Computed properties of Ta2W3CN4 (Amm2)

This crystal was built from Ta2Nb3CN4 (Amm2; itself made from NbN by substitution) by replacing Nb by W.

Method
The geometry is from PBEsol (420 eV cutoff) under symmetry constraints. Values from the machine-learned potential PET-OMat-S follow a separate relaxation.

Computing times, on virtual CPUs of a shared Intel Xeon (Granite Rapids) server
Method | k-points | One run
PBEsol | 11×10×10 | 2.3 min on 2 CPUs
r2SCAN | 11×10×10 | 3.2 min on 2 CPUs
PET-OMat-S | n/a | under 1 s on 1 CPU
One run is the wall time to compute the 10-atom cell from scratch, at fixed geometry with those k-points, plus any analysis of its bands, orbitals and charges, which differs between methods.

The density of states is a broadened average over interpolated bands, and can be 20% or more from the value at the Fermi level itself. The formation energy's elemental references include diamond-cubic C.

Structure
The crystal is orthorhombic (Amm2). Its primitive cell in fractional coordinates:
a, b, c = 2.852, 2.893, 12.609 Å; α, β, γ = 96.59°, 90°, 90°
C 0 0.1353 0.2707
N 0 0.9314 0.8628
N 0 0.3327 0.6654
N 0 0.7351 0.4701
N 0 0.5321 0.0643
W 0.5 0.8656 0.7312
W 0.5 0.267 0.534
W 0.5 0.6685 0.337
Ta 0.5 0.4651 0.9302
Ta 0.5 0.0672 0.1344

Properties
Property | Method and value
Formation energy (eV/atom) | PBEsol gives −0.676, PET-OMat-S gives −0.583
Volume per atom (Å³) | PBEsol gives 10.33, PET-OMat-S gives 10.65
Bulk modulus (GPa) | PET-OMat-S gives 352
Density of states at E_F (states/eV per atom) | PBEsol gives 0.33

It has no band gap in PBEsol, and the states at the Fermi level are mainly W d.

Stability
At 0 K, PET-OMat-S finds no imaginary vibration in a supercell of 40 atoms.